Relaxed structures: AlAs

A uniaxial stress strained AlAs along [110]. Positive strain is tensile. The atoms and the rest of the lattice relaxed, so that the only stress is the imposed one.

AlAs (F-43m), relaxed in optB88-vdW (VASP):
{"group": "F-43m", "cell": {"a": 5.724}, "sites": [["Al", "4a", 0, 0, 0], ["As", "4d", 0.25, 0.25, 0.75]]}

AlAs (F-43m), -3% uniaxial strain along [110], relaxed in r2SCAN (our DFT code):
{"group": "Imm2", "cell": {"a": 3.895, "b": 4.017, "c": 5.755}, "sites": [["Al", "2a", 0, 0, 0.9978], ["As", "2b", 0, 0.5, 0.7522]]}

AlAs (F-43m), -3% uniaxial strain along [110], relaxed in optB88-vdW (VASP):
{"group": "Imm2", "cell": {"a": 3.926, "b": 4.05, "c": 5.803}, "sites": [["Al", "2a", 0, 0, 0.9978], ["As", "2b", 0, 0.5, 0.7522]]}

AlAs (F-43m), -3% uniaxial strain along [110], relaxed in LAK (VASP):
{"group": "Imm2", "cell": {"a": 3.932, "b": 4.055, "c": 5.804}, "sites": [["Al", "2a", 0, 0, 0.9979], ["As", "2b", 0, 0.5, 0.7521]]}

AlAs (F-43m), -1.5% uniaxial strain along [110], relaxed in r2SCAN (our DFT code):
{"group": "Imm2", "cell": {"a": 3.955, "b": 4.016, "c": 5.717}, "sites": [["Al", "2a", 0, 0, 0.9989], ["As", "2b", 0, 0.5, 0.7511]]}

AlAs (F-43m), -1.5% uniaxial strain along [110], relaxed in optB88-vdW (VASP):
{"group": "Imm2", "cell": {"a": 3.987, "b": 4.049, "c": 5.764}, "sites": [["Al", "2a", 0, 0, 0.9989], ["As", "2b", 0, 0.5, 0.7511]]}

AlAs (F-43m), -1.5% uniaxial strain along [110], relaxed in LAK (VASP):
{"group": "Imm2", "cell": {"a": 3.992, "b": 4.054, "c": 5.768}, "sites": [["Al", "2a", 0, 0, 0.999], ["As", "2b", 0, 0.5, 0.751]]}

AlAs (F-43m), +1.5% uniaxial strain along [110], relaxed in r2SCAN (our DFT code):
{"group": "Imm2", "cell": {"a": 4.014, "b": 4.075, "c": 5.637}, "sites": [["Al", "2a", 0, 0, 0.9989], ["As", "2b", 0, 0.5, 0.7511]]}

AlAs (F-43m), +1.5% uniaxial strain along [110], relaxed in optB88-vdW (VASP):
{"group": "Imm2", "cell": {"a": 4.047, "b": 4.108, "c": 5.683}, "sites": [["Al", "2a", 0, 0, 0.0011], ["As", "2b", 0, 0.5, 0.2489]]}

AlAs (F-43m), +1.5% uniaxial strain along [110], relaxed in LAK (VASP):
{"group": "Imm2", "cell": {"a": 4.052, "b": 4.114, "c": 5.695}, "sites": [["Al", "2a", 0, 0, 0.001], ["As", "2b", 0, 0.5, 0.249]]}

AlAs (F-43m), +3% uniaxial strain along [110], relaxed in r2SCAN (our DFT code):
{"group": "Imm2", "cell": {"a": 4.014, "b": 4.135, "c": 5.596}, "sites": [["Al", "2a", 0, 0, 0.9979], ["As", "2b", 0, 0.5, 0.7521]]}

AlAs (F-43m), +3% uniaxial strain along [110], relaxed in optB88-vdW (VASP):
{"group": "Imm2", "cell": {"a": 4.047, "b": 4.169, "c": 5.641}, "sites": [["Al", "2a", 0, 0, 0.9979], ["As", "2b", 0, 0.5, 0.7521]]}

AlAs (F-43m), +3% uniaxial strain along [110], relaxed in LAK (VASP):
{"group": "Imm2", "cell": {"a": 4.052, "b": 4.175, "c": 5.657}, "sites": [["Al", "2a", 0, 0, 0.9981], ["As", "2b", 0, 0.5, 0.7519]]}

AlAs (F-43m), +3% uniaxial strain along [110], other dimensions held, relaxed in r2SCAN (our DFT code):
{"group": "Imm2", "cell": {"a": 4.015, "b": 4.135, "c": 5.678}, "sites": [["Al", "2a", 0, 0, 0.9981], ["As", "2b", 0, 0.5, 0.7519]]}

AlAs (F-43m), +3% uniaxial strain along [110], other dimensions held, relaxed in optB88-vdW (VASP):
{"group": "Imm2", "cell": {"a": 4.048, "b": 4.169, "c": 5.724}, "sites": [["Al", "2a", 0, 0, 0.9981], ["As", "2b", 0, 0.5, 0.7519]]}

AlAs (F-43m), +3% uniaxial strain along [110], other dimensions held, relaxed in LAK (VASP):
{"group": "Imm2", "cell": {"a": 4.053, "b": 4.175, "c": 5.732}, "sites": [["Al", "2a", 0, 0, 0.0018], ["As", "2b", 0, 0.5, 0.2482]]}
